In2MnTiTe4 (I-42m)

This crystal was derived from In2MnSnTe4 (I-42m; itself made from Tl2MnSnTe4 by substitution) by replacing Sn by Ti.

We optimised the atoms and lattice with plane-wave PBEsol in VASP, keeping the symmetry. For comparison we relaxed it with the machine-learned potential PET-OMat-S.

Computing times, on virtual CPUs of a shared server
Method | k-points | One run
PBEsol (VASP) | 5×4×4 | 5.7 min on 16 CPUs
PET-OMat-S | n/a | under 1 s on 1 CPU
One run is the wall time to compute the 16-atom cell from scratch, at fixed geometry with those k-points, plus any analysis of its bands, orbitals and charges, which differs between methods.

A machine-learned potential finds that this structure, once disturbed, distorts and gains at least 10 meV per atom. Spin-orbit coupling is left out of the properties listed below, though the crystal holds Te. The formation energy's elemental references include antiferromagnetic fcc Mn. Bulk In2MnTiTe4 was computed with one antiparallel order, which can lower its symmetry. At its relaxed geometry under PBEsol, the parallel order ends about 30 meV per magnetic atom higher, and no other order was tried.

Property | PBEsol | PET-OMat-S
Band gap (eV) | 0.06 | n/a
Formation energy (eV/atom) | −0.229 | −0.317
Volume per atom (Å³) | 28.76 | 31.70

At 0 K, PET-OMat-S finds it unstable, with imaginary vibration at the zone centre (down to 28i cm⁻¹).

data_In2MnTiTe4
_symmetry_space_group_name_H-M 'I-42m'
_symmetry_Int_Tables_number 121
_cell_length_a 8.344
_cell_length_b 8.344
_cell_length_c 6.61
_cell_angle_alpha 90
_cell_angle_beta 90
_cell_angle_gamma 90
loop_
_atom_site_label
_atom_site_fract_x
_atom_site_fract_y
_atom_site_fract_z
Mn1 0 0 0.5
In1 0 0.5 0
Ti1 0 0 0
Te1 0.1753 0.1753 0.2422